Relaxed structures: CrAl

One point defect at a time was put into CrAl: Al vacancy; Cr vacancy; H interstitial. The perfect cell has 32 atoms. Its lattice was held, and the atoms relaxed.

A neutral Al vacancy in CrAl (P4/nmm), 32-atom cell, relaxed in r2SCAN:
{"group": "I4mm", "cell": {"a": 8.411, "c": 11.636}, "sites": [["Al", "2a", 0, 0, 0.0549], ["Al", "4b", 0, 0.5, 0.0541], ["Al", "8c", 0.2498, 0.2498, 0.0523], ["Al", "8d", 0, 0.2376, 0.6928], ["Al", "8d", 0, 0.2508, 0.1979], ["Cr", "2a", 0, 0, 0.3275], ["Cr", "2a", 0, 0, 0.8336], ["Cr", "4b", 0, 0.5, 0.3223], ["Cr", "8c", 0.2496, 0.2496, 0.3245], ["Cr", "8d", 0, 0.2483, 0.4251], ["Cr", "8d", 0, 0.2504, 0.9273]]}

A neutral Al vacancy in CrAl (P4/nmm), 32-atom cell, relaxed in PBEsol:
{"group": "I4mm", "cell": {"a": 8.383, "c": 11.64}, "sites": [["Al", "2a", 0, 0, 0.0539], ["Al", "4b", 0, 0.5, 0.0534], ["Al", "8c", 0.25, 0.25, 0.0516], ["Al", "8d", 0, 0.2372, 0.6933], ["Al", "8d", 0, 0.2507, 0.1986], ["Cr", "2a", 0, 0, 0.3283], ["Cr", "2a", 0, 0, 0.8332], ["Cr", "4b", 0, 0.5, 0.3227], ["Cr", "8c", 0.2496, 0.2496, 0.3247], ["Cr", "8d", 0, 0.2481, 0.4252], ["Cr", "8d", 0, 0.2505, 0.9269]]}

A neutral Cr vacancy in CrAl (P4/nmm), 32-atom cell, spin-polarized, relaxed in r2SCAN (doubtful):
{"group": "I4mm", "cell": {"a": 8.411, "c": 11.636}, "sites": [["Al", "2a", 0, 0, 0.0519], ["Al", "2a", 0, 0, 0.5478], ["Al", "4b", 0, 0.5, 0.0598], ["Al", "8c", 0.2479, 0.2479, 0.5556], ["Al", "8d", 0, 0.2351, 0.7003], ["Al", "8d", 0, 0.2476, 0.1928], ["Cr", "2a", 0, 0, 0.3189], ["Cr", "4b", 0, 0.5, 0.3176], ["Cr", "8c", 0.2477, 0.2477, 0.3203], ["Cr", "8d", 0, 0.2509, 0.9291], ["Cr", "8d", 0, 0.2521, 0.4276]]}

A neutral Cr vacancy in CrAl (P4/nmm), 32-atom cell, spin-polarized, relaxed in PBEsol:
{"group": "I4mm", "cell": {"a": 8.383, "c": 11.64}, "sites": [["Al", "2a", 0, 0, 0.0429], ["Al", "2a", 0, 0, 0.5454], ["Al", "4b", 0, 0.5, 0.0558], ["Al", "8c", 0.2495, 0.2495, 0.552], ["Al", "8d", 0, 0.2356, 0.7025], ["Al", "8d", 0, 0.2468, 0.198], ["Cr", "2a", 0, 0, 0.324], ["Cr", "4b", 0, 0.5, 0.3236], ["Cr", "8c", 0.2492, 0.2492, 0.3238], ["Cr", "8d", 0, 0.2509, 0.4261], ["Cr", "8d", 0, 0.2552, 0.9241]]}

A neutral H interstitial in CrAl (P4/nmm), 32-atom cell, relaxed in r2SCAN:
{"group": "I-42m", "cell": {"a": 8.411, "c": 11.636}, "sites": [["Al", "8i", 0.1253, 0.1253, 0.322], ["Al", "8i", 0.1258, 0.1258, 0.8225], ["Al", "16j", 0.1228, 0.3748, 0.6775], ["Cr", "8i", 0.1246, 0.1246, 0.5527], ["Cr", "8i", 0.1304, 0.1304, 0.0556], ["Cr", "16j", 0.1253, 0.3747, 0.9486], ["H", "2a", 0, 0, 0]]}

A neutral H interstitial in CrAl (P4/nmm), 32-atom cell, relaxed in PBEsol:
{"group": "I-42m", "cell": {"a": 8.383, "c": 11.64}, "sites": [["Al", "8i", 0.1253, 0.1253, 0.3226], ["Al", "8i", 0.1256, 0.1256, 0.8237], ["Al", "16j", 0.1225, 0.3746, 0.6769], ["Cr", "8i", 0.1246, 0.1246, 0.5525], ["Cr", "8i", 0.1308, 0.1308, 0.0557], ["Cr", "16j", 0.1252, 0.3747, 0.9489], ["H", "2a", 0, 0, 0]]}
